Tetragonal Cd3Zn2Sn from first principles

Cd3Zn2Sn was derived from Mg3Zn2Sn (P4/mmm) by replacing Mg by Cd.

Structure relaxed by r2SCAN in our DFT code. Relaxed separately: the hybrid HSE06 (our DFT code), PBEsol (our DFT code) and the machine-learned potential PET-MAD-S 1.6.

Computing times, on virtual CPUs of a shared AMD EPYC server
Method | k-points | One run
r2SCAN (our DFT code) | 12×12×4 | 61 s on 1 CPU
r2SCAN (GPAW) | 12×12×4 | not given
PBEsol (our DFT code) | 12×12×4 | 43 s on 1 CPU
r2SCAN+SOC (our DFT code) | 12×12×4 | 62 s on 2 CPUs
HSE06 (our DFT code) | 10×10×3 | 35 s on 6 CPUs
PET-MAD-S 1.6 | n/a | under 1 s on 1 CPU
One run is the wall time to compute the 6-atom cell from scratch, at fixed geometry with those k-points, plus any analysis of its bands, orbitals and charges, which differs between methods.

A machine-learned potential finds that this structure, once disturbed, distorts and gains at least 16 meV per atom. HSE06 tends to make a metal's bands too wide and its moments too large, so a GGA is often nearer to measurement. The density of states is a broadened average over interpolated bands, and can be 20% or more from the value at the Fermi level itself.

The crystal is tetragonal (P4/mmm). Its primitive cell in extended XYZ format, in Å:
6
Lattice="3.1051 0 0 0 3.1051 0 0 0 12.6815" pbc="T T T"
Cd 0 0 0
Cd 0 0 3.798
Cd 0 0 8.884
Zn 1.553 1.553 1.914
Zn 1.553 1.553 10.768
Sn 1.553 1.553 6.341

At 0 K, PBEsol finds it unstable, with imaginary vibration at the zone centre (down to 29i cm⁻¹). In r2SCAN it is unstable against its elements.

Formation energy (eV/atom): r2SCAN gives 0.140, HSE06 gives 0.088, PBEsol gives 0.089, PET-MAD-S 1.6 gives 0.109
Volume per atom (Å³): r2SCAN gives 20.38, HSE06 gives 20.94, PBEsol gives 19.82, PET-MAD-S 1.6 gives 20.13
Bulk modulus (GPa): HSE06 gives 53
Density of states at E_F (states/eV per atom): r2SCAN gives 0.37, HSE06 gives 0.27, PBEsol gives 0.37
Highest phonon at Γ (cm⁻¹): HSE06 gives 131, PBEsol gives 139, PET-MAD-S 1.6 gives 144

It has no band gap in r2SCAN. It has none in HSE06 either. With 15×15×5 k-points in place of 12×12×4, r2SCAN gives a density of states at E_F of 0.33 states/eV per atom.